Relaxed structures: TiNbFe4

In TiNbFe4, one Fe atom in 16 was replaced by Co, Cu or Os. All runs used one cell of 24 atoms, in which the atoms and the lattice relaxed.

Co substituting for Fe in TiNbFe4 (F-43m), 1 in 16, spin-polarized, relaxed in r2SCAN (doubtful):
{"group": "R3m", "cell": {"a": 9.692, "c": 11.85}, "sites": [["Co", "3a", 0, 0, 0.3749], ["Fe", "9b", 0.0834, 0.1668, 0.5408], ["Fe", "9b", 0.1663, 0.0832, 0.2093], ["Fe", "9b", 0.1667, 0.3334, 0.7082], ["Fe", "18c", 0.0835, 0.4166, 0.5417], ["Nb", "3a", 0, 0, 0.7495], ["Nb", "9b", 0.0016, 0.5008, 0.7498], ["Ti", "3a", 0, 0, 0], ["Ti", "9b", 0.1673, 0.3346, 0.3337]]}

Co substituting for Fe in TiNbFe4 (F-43m), 1 in 16, spin-polarized, relaxed in PBEsol:
{"group": "R3m", "cell": {"a": 9.379, "c": 11.538}, "sites": [["Co", "3a", 0, 0, 0.3739], ["Fe", "9b", 0.0001, 0.5, 0.3742], ["Fe", "9b", 0.0837, 0.1673, 0.5429], ["Fe", "9b", 0.1657, 0.0828, 0.2073], ["Fe", "18c", 0.0836, 0.4161, 0.5419], ["Nb", "3a", 0, 0, 0.7504], ["Nb", "9b", 0.1674, 0.3347, 0.0837], ["Ti", "3a", 0, 0, 0], ["Ti", "9b", 0.0008, 0.5004, 0.9999]]}

Cu substituting for Fe in TiNbFe4 (F-43m), 1 in 16, spin-polarized, relaxed in r2SCAN (doubtful):
{"group": "R3m", "cell": {"a": 9.669, "c": 11.922}, "sites": [["Cu", "3a", 0, 0, 0.3747], ["Fe", "9b", 0.0837, 0.1673, 0.5442], ["Fe", "9b", 0.1669, 0.3338, 0.7081], ["Fe", "9b", 0.1671, 0.0835, 0.2061], ["Fe", "18c", 0.0837, 0.4166, 0.5416], ["Nb", "3a", 0, 0, 0.7506], ["Nb", "9b", 0.0008, 0.5004, 0.7499], ["Ti", "3a", 0, 0, 0.9992], ["Ti", "9b", 0.167, 0.3339, 0.3336]]}

Cu substituting for Fe in TiNbFe4 (F-43m), 1 in 16, spin-polarized, relaxed in PBEsol:
{"group": "R3m", "cell": {"a": 9.397, "c": 11.618}, "sites": [["Cu", "3a", 0, 0, 0.3742], ["Fe", "9b", 0.0011, 0.5005, 0.3743], ["Fe", "9b", 0.0839, 0.1678, 0.5444], ["Fe", "9b", 0.1665, 0.0832, 0.2048], ["Fe", "18c", 0.0836, 0.4163, 0.5421], ["Nb", "3a", 0, 0, 0.7507], ["Nb", "9b", 0.0007, 0.5004, 0.7515], ["Ti", "3a", 0, 0, 0.9976], ["Ti", "9b", 0.0011, 0.5006, 0]]}

Os substituting for Fe in TiNbFe4 (F-43m), 1 in 16, spin-polarized, relaxed in r2SCAN (doubtful):
{"group": "R3m", "cell": {"a": 9.695, "c": 12.026}, "sites": [["Fe", "9b", 0.0838, 0.1677, 0.5464], ["Fe", "9b", 0.1667, 0.3334, 0.7084], ["Fe", "9b", 0.1675, 0.0837, 0.204], ["Fe", "18c", 0.0832, 0.4164, 0.5419], ["Nb", "3a", 0, 0, 0.7514], ["Nb", "9b", 0.1677, 0.3354, 0.0827], ["Os", "3a", 0, 0, 0.3747], ["Ti", "3a", 0, 0, 0.9997], ["Ti", "9b", 0.1671, 0.3342, 0.3328]]}

Os substituting for Fe in TiNbFe4 (F-43m), 1 in 16, spin-polarized, relaxed in PBEsol:
{"group": "R3m", "cell": {"a": 9.431, "c": 11.638}, "sites": [["Fe", "9b", 0.0002, 0.5001, 0.3746], ["Fe", "9b", 0.085, 0.17, 0.5465], ["Fe", "9b", 0.1684, 0.0842, 0.2042], ["Fe", "18c", 0.0837, 0.4163, 0.542], ["Nb", "3a", 0, 0, 0.7516], ["Nb", "9b", 0.0033, 0.5016, 0.7495], ["Os", "3a", 0, 0, 0.3745], ["Ti", "3a", 0, 0, 0.9983], ["Ti", "9b", 0.1681, 0.3363, 0.333]]}
